Computed properties of Na2O6IBr (P21)

This crystal was built from NaO3Cl (P213) by replacing Cl by Br, then replacing 50% of the Br by I in an ordered pattern.

Method
PBEsol: plane-wave DFT (VASP), gave the structure
HSE03: hybrid DFT (VASP), at the PBEsol geometry

Computing times, on virtual CPUs of a shared server
Method | k-points | One run
PBEsol (VASP) | 3×3×3 | not given
r2SCAN (Quantum ESPRESSO) | 3×3×3 | 5.4 min on 12 CPUs
HSE03 (VASP) | 2×2×2 | not given
One run is the wall time to compute the 20-atom cell from scratch, at fixed geometry with those k-points, plus any analysis of its bands, orbitals and charges, which differs between methods.

Spin-orbit coupling is left out of the properties listed below, though the crystal holds I. The formation energy's elemental references include the Br2 molecule and the I2 molecule.

Structure
data_Na2O6IBr
_symmetry_space_group_name_H-M 'P21'
_symmetry_Int_Tables_number 4
_cell_length_a 6.731
_cell_length_b 6.725
_cell_length_c 6.756
_cell_angle_alpha 90
_cell_angle_beta 90.57
_cell_angle_gamma 90
loop_
_atom_site_label
_atom_site_fract_x
_atom_site_fract_y
_atom_site_fract_z
O1 0.7706 0.102 0.2628
O2 0.2824 0.4051 0.2455
O3 0.0992 0.0172 0.0245
O4 0.5034 0.7181 0.157
O5 0.0142 0.7731 0.3501
O6 0.5951 0.4967 0.4694
Na1 0.0823 0.916 0.6611
Na2 0.417 0.0805 0.1755
Br1 0.5998 0.1 0.6485
I1 0.1113 0.3912 0.8591

Stability
At 0 K, the machine-learned potential MACE-MPA-0 finds no imaginary vibration at the zone centre. Its PBEsol energy of mixing from NaO3Br and NaO3I in the P213 structure is +6 meV/atom.

Properties
Band gap (eV): PBEsol gives 3.88, HSE03 gives 5.04
Formation energy (eV/atom): PBEsol gives −0.877
Volume per atom (Å³): PBEsol gives 15.29

In PBEsol the gap is nearly direct; the valence edge is mainly O p; the conduction edge is mainly O p and Br p. In ABINIT, PBEsol gives a formation energy of −0.792 eV/atom. The machine-learned potential MACE-MPA-0 disagrees on the volume per atom, giving 16.37 Å³. Local-orbital PBE+D4 in the program CP2K has no result, as it failed a test of convergence.